Relaxed structures: TiAsTe

Films of TiAsTe with (100) faces were cut to different thicknesses. Each has the bulk's composition, and bare surfaces. The in-plane lattice was held at the bulk's, and all atoms relaxed.

TiAsTe (Immm), relaxed in PBEsol (VASP):
{"group": "Immm", "cell": {"a": 3.538, "b": 5.227, "c": 12.687}, "sites": [["As", "4h", 0, 0.2461, 0.5], ["Te", "4j", 0, 0.5, 0.2088], ["Ti", "4i", 0, 0, 0.118]]}

The (100) surface of TiAsTe (Immm), 3.5 Å film, relaxed in PBEsol (VASP):
12
Lattice="12.6868 0 0 0 5.2267 0 0 0 14.7691" pbc="T T F"
Te 3.951 0 6
Te 8.736 0 6
As 0 1.232 6.765
As 0 3.994 6.765
Ti 4.393 2.613 7.06
Ti 8.294 2.613 7.06
Ti 1.951 0 7.709
Ti 10.736 0 7.709
As 6.343 1.381 8.004
As 6.343 3.846 8.004
Te 2.393 2.613 8.769
Te 10.294 2.613 8.769

The (100) surface of TiAsTe (Immm), 5.3 Å film, relaxed in PBEsol (VASP):
18
Lattice="12.6868 0 0 0 5.2267 0 0 0 16.5382" pbc="T T F"
Te 3.949 0 6.019
Te 8.738 0 6.019
Ti 4.885 2.613 6.679
Ti 7.802 2.613 6.679
As 0 1.27 7.05
As 0 3.957 7.05
Ti 2.05 0 8.269
Ti 10.637 0 8.269
As 6.343 1.262 8.269
Te 2.808 2.613 8.269
Te 9.879 2.613 8.269
As 6.343 3.965 8.269
As 0 1.27 9.488
As 0 3.957 9.488
Ti 4.885 2.613 9.86
Ti 7.802 2.613 9.86
Te 3.949 0 10.519
Te 8.738 0 10.519

The (100) surface of TiAsTe (Immm), 7.1 Å film, relaxed in PBEsol (VASP):
24
Lattice="12.6868 0 0 0 5.2267 0 0 0 18.3073" pbc="T T F"
Te 4.059 0 6.168
Te 8.628 0 6.168
As 0 1.274 6.578
As 0 3.953 6.578
Ti 4.857 2.613 6.879
Ti 7.829 2.613 6.879
Ti 1.648 0 8.097
Ti 11.039 0 8.097
Te 2.637 2.613 8.244
Te 10.05 2.613 8.244
As 6.343 1.29 8.481
As 6.343 3.937 8.481
As 0 1.324 9.827
As 0 3.903 9.827
Te 3.706 0 10.063
Te 8.98 0 10.063
Ti 4.695 2.613 10.21
Ti 7.991 2.613 10.21
Ti 1.486 0 11.429
Ti 11.201 0 11.429
As 6.343 1.34 11.73
As 6.343 3.887 11.73
Te 2.285 2.613 12.139
Te 10.402 2.613 12.139
